Relaxed structures: InGaTe2

In InGaTe2, one Te atom in 16 was replaced by P or I. All runs used one cell of 32 atoms, in which the atoms and the lattice relaxed.

InGaTe2 (I4/mcm), relaxed in vdW-DF2 (VASP):
{"group": "I4/mcm", "cell": {"a": 8.969, "c": 7.154}, "sites": [["Ga", "4b", 0, 0.5, 0.25], ["In", "4a", 0, 0, 0.25], ["Te", "8h", 0.1662, 0.3338, 0.5]]}

P substituting for Te in InGaTe2 (I4/mcm), 1 in 16, relaxed in r2SCAN (our DFT code):
{"group": "Imm2", "cell": {"a": 11.856, "b": 13.579, "c": 11.901}, "sites": [["Ga", "4d", 0, 0.1161, 0.514], ["Ga", "4d", 0, 0.1245, 0.0041], ["Ga", "4d", 0, 0.375, 0.0033], ["Ga", "4d", 0, 0.3751, 0.4986], ["In", "8e", 0.2164, 0.1173, 0.7381], ["In", "8e", 0.241, 0.1295, 0.2502], ["P", "2a", 0, 0, 0.6633], ["Te", "2a", 0, 0, 0.3312], ["Te", "2b", 0, 0.5, 0.3296], ["Te", "2b", 0, 0.5, 0.6701], ["Te", "4c", 0.1712, 0.5, 0.9966], ["Te", "4c", 0.1722, 0, 0.001], ["Te", "4d", 0, 0.249, 0.8313], ["Te", "4d", 0, 0.2505, 0.1735], ["Te", "8e", 0.1697, 0.2466, 0.5019]]}

P substituting for Te in InGaTe2 (I4/mcm), 1 in 16, relaxed in PBEsol (our DFT code):
{"group": "Imm2", "cell": {"a": 11.47, "b": 13.375, "c": 11.541}, "sites": [["Ga", "4d", 0, 0.1155, 0.5171], ["Ga", "4d", 0, 0.1252, 0.0033], ["Ga", "4d", 0, 0.3743, 0.4967], ["Ga", "4d", 0, 0.3748, 0.0018], ["In", "8e", 0.2287, 0.1184, 0.743], ["In", "8e", 0.2453, 0.1278, 0.2489], ["P", "2a", 0, 0, 0.673], ["Te", "2a", 0, 0, 0.3256], ["Te", "2b", 0, 0.5, 0.3198], ["Te", "2b", 0, 0.5, 0.6755], ["Te", "4c", 0.179, 0.5, 0.9959], ["Te", "4c", 0.1797, 0, 0.0011], ["Te", "4d", 0, 0.2492, 0.8228], ["Te", "4d", 0, 0.2515, 0.1805], ["Te", "8e", 0.1773, 0.2473, 0.5]]}

P substituting for Te in InGaTe2 (I4/mcm), 1 in 16, relaxed in vdW-DF2 (VASP):
{"group": "Imm2", "cell": {"a": 12.487, "b": 14.293, "c": 12.543}, "sites": [["Ga", "4d", 0, 0.1158, 0.5134], ["Ga", "4d", 0, 0.1248, 0.0035], ["Ga", "4d", 0, 0.3747, 0.4984], ["Ga", "4d", 0, 0.3753, 0.0028], ["In", "8e", 0.2211, 0.1191, 0.7403], ["In", "8e", 0.2415, 0.1279, 0.2508], ["P", "2a", 0, 0, 0.6573], ["Te", "2a", 0, 0, 0.3331], ["Te", "2b", 0, 0.5, 0.3317], ["Te", "2b", 0, 0.5, 0.6664], ["Te", "4c", 0.1682, 0.5, 0.9977], ["Te", "4c", 0.1688, 0, 0.0008], ["Te", "4d", 0, 0.2491, 0.8339], ["Te", "4d", 0, 0.2509, 0.1701], ["Te", "8e", 0.1669, 0.247, 0.5014]]}

P substituting for Te in InGaTe2 (I4/mcm), 1 in 16, relaxed in r2SCAN+rVV10 (our DFT code):
{"group": "Imm2", "cell": {"a": 11.669, "b": 13.505, "c": 11.724}, "sites": [["Ga", "4d", 0, 0.1158, 0.5152], ["Ga", "4d", 0, 0.1248, 0.0039], ["Ga", "4d", 0, 0.3747, 0.4976], ["Ga", "4d", 0, 0.3748, 0.0025], ["In", "8e", 0.2223, 0.1174, 0.7406], ["In", "8e", 0.2432, 0.1288, 0.2498], ["P", "2a", 0, 0, 0.6669], ["Te", "2a", 0, 0, 0.329], ["Te", "2b", 0, 0.5, 0.3256], ["Te", "2b", 0, 0.5, 0.6719], ["Te", "4c", 0.1739, 0.5, 0.996], ["Te", "4c", 0.1749, 0, 0.0013], ["Te", "4d", 0, 0.2489, 0.828], ["Te", "4d", 0, 0.251, 0.176], ["Te", "8e", 0.1726, 0.2469, 0.5011]]}

P substituting for Te in InGaTe2 (I4/mcm), 1 in 16, relaxed in HSE06 (our DFT code):
{"group": "Imm2", "cell": {"a": 11.766, "b": 13.582, "c": 11.83}, "sites": [["Ga", "4d", 0, 0.1157, 0.5153], ["Ga", "4d", 0, 0.1248, 0.0036], ["Ga", "4d", 0, 0.3748, 0.4978], ["Ga", "4d", 0, 0.3751, 0.0029], ["In", "8e", 0.2219, 0.1184, 0.7399], ["In", "8e", 0.2433, 0.128, 0.2496], ["P", "2a", 0, 0, 0.6655], ["Te", "2a", 0, 0, 0.331], ["Te", "2b", 0, 0.5, 0.328], ["Te", "2b", 0, 0.5, 0.6701], ["Te", "4c", 0.1724, 0.5, 0.9971], ["Te", "4c", 0.1729, 0, 0.0008], ["Te", "4d", 0, 0.2494, 0.8301], ["Te", "4d", 0, 0.2506, 0.1739], ["Te", "8e", 0.1708, 0.247, 0.5011]]}

I substituting for Te in InGaTe2 (I4/mcm), 1 in 16, relaxed in r2SCAN (our DFT code):
{"group": "Imm2", "cell": {"a": 12.252, "b": 13.46, "c": 12.222}, "sites": [["Ga", "4d", 0, 0.1247, 0.5], ["Ga", "4d", 0, 0.1327, 0.0202], ["Ga", "4d", 0, 0.3753, 0.9963], ["Ga", "4d", 0, 0.3754, 0.5002], ["I", "2a", 0, 0, 0.845], ["In", "8e", 0.2349, 0.3711, 0.2415], ["In", "8e", 0.2403, 0.3766, 0.7481], ["Te", "2a", 0, 0, 0.1764], ["Te", "2b", 0, 0.5, 0.1658], ["Te", "2b", 0, 0.5, 0.8282], ["Te", "4c", 0.1674, 0.5, 0.4988], ["Te", "4c", 0.1674, 0, 0.4994], ["Te", "4d", 0, 0.2506, 0.332], ["Te", "4d", 0, 0.2506, 0.6672], ["Te", "8e", 0.1684, 0.251, 0.9995]]}

I substituting for Te in InGaTe2 (I4/mcm), 1 in 16, relaxed in PBEsol (our DFT code):
{"group": "Imm2", "cell": {"a": 11.813, "b": 13.331, "c": 11.806}, "sites": [["Ga", "4d", 0, 0.1246, 0.4992], ["Ga", "4d", 0, 0.1332, 0.0218], ["Ga", "4d", 0, 0.375, 0.4997], ["Ga", "4d", 0, 0.3755, 0.9954], ["I", "2a", 0, 0, 0.8398], ["In", "8e", 0.2418, 0.3729, 0.2434], ["In", "8e", 0.2456, 0.376, 0.7485], ["Te", "2a", 0, 0, 0.1857], ["Te", "2b", 0, 0.5, 0.1718], ["Te", "2b", 0, 0.5, 0.8203], ["Te", "4c", 0.1748, 0.5, 0.4983], ["Te", "4c", 0.1758, 0, 0.4984], ["Te", "4d", 0, 0.2499, 0.6743], ["Te", "4d", 0, 0.2499, 0.3236], ["Te", "8e", 0.1765, 0.251, 0.9983]]}

I substituting for Te in InGaTe2 (I4/mcm), 1 in 16, relaxed in vdW-DF2 (VASP):
{"group": "Imm2", "cell": {"a": 12.709, "b": 14.376, "c": 12.723}, "sites": [["Ga", "4d", 0, 0.1247, 0.999], ["Ga", "4d", 0, 0.1336, 0.481], ["Ga", "4d", 0, 0.3753, 0.0009], ["Ga", "4d", 0, 0.3757, 0.5032], ["I", "2a", 0, 0, 0.6631], ["In", "8e", 0.2395, 0.3729, 0.2568], ["In", "8e", 0.2431, 0.3761, 0.7506], ["Te", "2a", 0, 0, 0.3263], ["Te", "2b", 0, 0.5, 0.3357], ["Te", "2b", 0, 0.5, 0.6694], ["Te", "4c", 0.1665, 0.5, 0.0019], ["Te", "4c", 0.1674, 0, 0.9991], ["Te", "4d", 0, 0.2498, 0.1668], ["Te", "4d", 0, 0.2521, 0.8343], ["Te", "8e", 0.1684, 0.2526, 0.5009]]}

I substituting for Te in InGaTe2 (I4/mcm), 1 in 16, relaxed in r2SCAN+rVV10 (our DFT code):
{"group": "Imm2", "cell": {"a": 12.023, "b": 13.428, "c": 12.005}, "sites": [["Ga", "4d", 0, 0.1247, 0.5001], ["Ga", "4d", 0, 0.1326, 0.0193], ["Ga", "4d", 0, 0.3752, 0.5002], ["Ga", "4d", 0, 0.3754, 0.9961], ["I", "2a", 0, 0, 0.841], ["In", "8e", 0.2382, 0.3718, 0.2428], ["In", "8e", 0.243, 0.3765, 0.7486], ["Te", "2a", 0, 0, 0.1787], ["Te", "2b", 0, 0.5, 0.1681], ["Te", "2b", 0, 0.5, 0.8253], ["Te", "4c", 0.1706, 0.5, 0.4987], ["Te", "4c", 0.171, 0, 0.4994], ["Te", "4d", 0, 0.2502, 0.3288], ["Te", "4d", 0, 0.2503, 0.6705], ["Te", "8e", 0.1716, 0.2509, 0.9987]]}

I substituting for Te in InGaTe2 (I4/mcm), 1 in 16, relaxed in HSE06 (our DFT code):
{"group": "Imm2", "cell": {"a": 12.192, "b": 13.497, "c": 12.184}, "sites": [["Ga", "4d", 0, 0.125, 0.4988], ["Ga", "4d", 0, 0.1333, 0.022], ["Ga", "4d", 0, 0.3752, 0.4992], ["Ga", "4d", 0, 0.3756, 0.9961], ["I", "2a", 0, 0, 0.8474], ["In", "8e", 0.2373, 0.3723, 0.2434], ["In", "8e", 0.2424, 0.3762, 0.7477], ["Te", "2a", 0, 0, 0.1778], ["Te", "2b", 0, 0.5, 0.1655], ["Te", "2b", 0, 0.5, 0.828], ["Te", "4c", 0.1674, 0, 0.4982], ["Te", "4c", 0.1678, 0.5, 0.4983], ["Te", "4d", 0, 0.2503, 0.3305], ["Te", "4d", 0, 0.2503, 0.6663], ["Te", "8e", 0.1687, 0.2511, 0.9995]]}
